Computed properties of Sn2Ge6TeSSe6 (Cm)

This crystal was modelled from SnGe3SSe3 (Pm; itself made from GeSe by substitution) by replacing 50% of the S by Te in an ordered pattern.

Our DFT code relaxed the cell in rVV10, with our DFT code's soft PAW datasets, plane waves to 420 eV, Gaussian smearing of 0.02 eV. That geometry also served for the hybrid HSE06 (VASP).

Computing times, on virtual CPUs of a shared Intel Xeon (Granite Rapids) server
Method | k-points | One run
rVV10 (our DFT code) | 5×5×5 | 3.5 min on 4 CPUs
r2SCAN+rVV10 (VASP) | 5×5×5 | not given
HSE06 (VASP) | 3×3×3 | not given
One run is the wall time to compute the 16-atom cell from scratch, at fixed geometry with those k-points, plus any analysis of its bands, orbitals and charges, which differs between methods.

The HSE06 k-mesh misses a band edge, which was reached by a step of 0.40 eV along the rVV10 bands. Spin-orbit coupling is left out of the properties listed below, though the crystal holds Te. The formation energy's elemental references include the S8 molecule. In rVV10, the conduction edge lies off the points of symmetry and was only roughly located, which at times puts the electron mass 10% or more off. The geometry comes from the rVV10 functional, which tends to make lattice constants too large, by up to about 3%.

The crystal is monoclinic, Cm (No. 8), with a = 9.330 Å, b = 8.014 Å, c = 12.211 Å, β = 112.3°. Its sites are Te 2a (0.059, 0, 0.6539); S 2a (0.572, 0, 0.6536); Ge 2a (0.124, 0, 0.8976), 2a (0.626, 0, 0.8686), 4b (0.378, 0.248, 0.1215), 2a (0.749, 0, 0.3681), 2a (0.253, 0, 0.3730); Se 2a (0.576, 0, 0.1447), 2a (0.072, 0, 0.1488), 4b (0.430, 0.245, 0.8616), 4b (0.424, 0.248, 0.3491); Sn 4b (0.251, 0.264, 0.6136).

Property | Method and value
Band gap (eV) | rVV10 gives 0.71, HSE06 gives 1.22
Formation energy (eV/atom) | rVV10 gives −0.290
Volume per atom (Å³) | rVV10 gives 26.39
Harmonic-mean electron mass (m_e) | rVV10 gives 0.279

In rVV10 the gap is nearly direct in this ordered cell. Local-orbital LDA in the program CP2K disagrees on the volume per atom, giving 23.08 Å³.

Its rVV10 energy of mixing from SnGe3SSe3 and SnGe3TeSe3 in the Pm structure is +6 meV/atom.